Cubic MgAgP from first principles

This crystal was modelled from MgAgSb (F-43m) by replacing Sb by P.

How was it computed?
Structure relaxed by PBEsol in the program VASP. Relaxed separately: the machine-learned potential PET-OMAD-S and LDA (ABINIT).

Computing times, on virtual CPUs of a shared Intel Xeon server
Method | k-points | One run
PBEsol (VASP) | 10×10×10 | not given
LDA (ABINIT) | 10×10×10 | 3.9 min on 1 CPU
PET-OMAD-S | n/a | under 1 s on 1 CPU
One run is the wall time to compute the 3-atom cell from scratch, at fixed geometry with those k-points, plus any analysis of its bands, orbitals and charges, which differs between methods.

A machine-learned potential finds that this structure, once disturbed, distorts and gains at least 124 meV per atom. The formation energy's elemental references include orthorhombic P. The density of states is a broadened average over interpolated bands, and can be 20% or more from the value at the Fermi level itself.

Where are the atoms?
The crystal is cubic (F-43m). Its primitive cell in extended XYZ format, in Å:
3
Lattice="0 3.0201 3.0201 3.0201 0 3.0201 3.0201 3.0201 0" pbc="T T T"
Mg 3.02 3.02 3.02
Ag 4.53 4.53 4.53
P 0 0 0

What does the calculation predict?
Property | Method and value
Formation energy (eV/atom) | PBEsol gives −0.186, PET-OMAD-S gives −0.182, LDA gives −0.214
Volume per atom (Å³) | PBEsol gives 18.36, PET-OMAD-S gives 18.40, LDA gives 17.85
Density of states at E_F (states/eV per atom) | PBEsol gives 0.05, LDA gives 0.05
Highest phonon at Γ (cm⁻¹) | PBEsol gives 227, PET-OMAD-S gives 221, LDA gives 233

It has no band gap in PBEsol, and the states at the Fermi level are mainly P p and Ag d.

What is known of its stability?
At 0 K, PBEsol finds almost no stiffness against one strain, though LDA finds no imaginary vibration at the zone centre.